Triclinic NaLiAu2I2Br4 from first principles

NaLiAu2I2Br4 was modelled from RbAuI3 (C2/m) by replacing 66.7% of the I by Br in an ordered pattern, then replacing Rb by Li, then replacing 50% of the Li by Na in an ordered pattern.

The geometry is from PBEsol (our DFT code, 420 eV cutoff). Single-point runs followed with the hybrid HSE06@PBE (GPAW). Values from the machine-learned potential PET-MAD-S 1.6 follow a separate relaxation.

Computing times, on virtual CPUs of a shared Intel Xeon (Granite Rapids) server
Method | k-points | One run
PBEsol (our DFT code) | 4×5×4 | 4.3 min on 1 CPU
r2SCAN+rVV10 (VASP) | 4×5×4 | not given
HSE06@PBE (GPAW) | 2×3×2 | not given
PET-MAD-S 1.6 | n/a | under 1 s on 1 CPU
One run is the wall time to compute the 10-atom cell from scratch, at fixed geometry with those k-points, plus any analysis of its bands, orbitals and charges, which differs between methods.

The HSE06@PBE k-mesh misses a band edge, which was reached by a step of 0.30 eV along the PBEsol bands. Spin-orbit coupling is left out of the properties listed below, though the crystal holds I. The formation energy's elemental references include the Br2 molecule and the I2 molecule.

Method | Band gap (eV) | Formation energy (eV/atom) | Volume per atom (Å³) | Bulk modulus (GPa)
PBEsol | 0.24 | −0.778 | 30.48 | 12
HSE06@PBE | 0.55 | n/a | n/a | n/a
PET-MAD-S 1.6 | n/a | −0.883 | 31.43 | 12

The PBEsol gap is so narrow that the bands may be crossed or inverted.

At 0 K, PBEsol finds no imaginary vibration at the zone centre.

The crystal is triclinic (P1). Its primitive cell in extended XYZ format, in Å:
10
Lattice="5.985 4.0062 0.366 5.6529 -3.5272 0.0249 3.4091 -0.1489 -6.8642" pbc="T T T"
Na 3.491 -1.11 -1.926
Li 11.555 1.518 -4.632
Br 9.986 0.241 -2.734
Br 7.983 -1.575 -6.043
Br 7.058 1.869 -0.165
Br 5.234 -0.078 -4.034
I 7.203 -2.074 -1.583
I 7.58 2.601 -4.768
Au 3.417 -0.157 -6.753
Au 7.614 0.102 -3.355